Relaxed structures: VWO5

In VWO5, every V atom was replaced by Ti, Zr, Mo or Sn. Each began in the structure of VWO5, and the atoms and the lattice relaxed within its symmetry.

SnWO5 (I4mm), held on the lattice of VWO5, relaxed in PBE (VASP):
{"group": "I4mm", "cell": {"a": 5.129, "c": 8.998}, "sites": [["O", "2a", 0, 0, 0.0038], ["O", "8c", 0.2418, 0.2418, 0.2519], ["Sn", "2a", 0, 0, 0.789], ["W", "2a", 0, 0, 0.1998]]}
